C6H9AlF3NO (P21/c)

C6H9AlF3NO was derived from C6H9BF3NO (P21/c) by replacing B by Al.

Method
The geometry is from r2SCAN+D3(BJ) (our DFT code, 500 eV cutoff) under symmetry constraints. Values from the hybrid HSE06+D3(BJ) (our DFT code) follow a separate relaxation.

Computing times, on virtual CPUs of a shared AMD EPYC server
Method | k-points | One run
r2SCAN+D3(BJ) (our DFT code) | 3×3×2 | 1.8 min on 2 CPUs
r2SCAN+D4 (VASP) | 3×3×2 | not given
RS-DDH (VASP) | 2×2×1 | not given
HSE06+D3(BJ) (our DFT code) | 2×2×2 | 78 s on 4 CPUs
One run is the wall time to compute the 84-atom cell from scratch, at fixed geometry with those k-points, plus any analysis of its bands, orbitals and charges, which differs between methods. One run of RS-DDH (VASP) leaves out the run for its permittivity. Semilocal runs correct the energies, forces and stresses of HSE06+D3(BJ) (our DFT code) for a coarse k-mesh, and a single run's time leaves them out.

The formation energy's elemental references include diamond-cubic C. HSE06+D3(BJ) (our DFT code): In tests on layered crystals, this functional made a layer's own lattice about 1% too small, and put the layers about 3% too close. The HSE06+D3(BJ) k-mesh is coarse, which can put its gap about 0.05 eV off.

Structure
Monoclinic, P21/c (No. 14), with a = 7.716 Å, b = 7.499 Å, c = 13.979 Å, β = 90.7°
H 4e (0.409, 0.326, 0.3379), 4e (0.598, 0.325, 0.1629), 4e (0.814, 0.188, 0.0543), 4e (0.094, 0.382, 0.0076), 4e (0.153, 0.096, 0.3849), 4e (0.095, 0.306, 0.4313), 4e (0.318, 0.372, 0.1113), 4e (0.162, 0.559, 0.2182), 4e (0.094, 0.364, 0.2164)
Al 4e (0.221, 0.946, 0.1631)
C 4e (0.368, 0.830, 0.0660), 4e (0.460, 0.294, 0.4085), 4e (0.568, 0.288, 0.0901), 4e (0.345, 0.219, 0.4725), 4e (0.684, 0.214, 0.0279), 4e (0.160, 0.181, 0.4483)
N 4e (0.403, 0.320, 0.0612)
O 4e (0.193, 0.437, 0.2013)
F 4e (0.119, 0.791, 0.2320), 4e (0.351, 0.060, 0.2385), 4e (0.067, 0.079, 0.1161)

Properties
Method | Band gap (eV) | Formation energy (eV/atom) | Volume per atom (Å³) | Bulk modulus (GPa)
r2SCAN+D3(BJ) | 3.98 | −0.873 | 9.63 | 13
HSE06+D3(BJ) | 4.87 | −0.839 | 10.02 | n/a

In r2SCAN+D3(BJ) the gap is nearly direct; the valence edge is mainly C p; the conduction edge is mainly C p and N p. In VASP, rVV10 gives a volume per atom of 9.56 Å³ (while in our DFT code it gives 9.79 Å³). The hybrid RS-DDH in the program VASP disagrees on the band gap, giving 6.70 eV.

Stability
At 0 K, rVV10 in our DFT code finds no imaginary vibration at the zone centre, though the machine-learned potential SevenNet-l3i5+D3(BJ) finds almost no stiffness against one strain.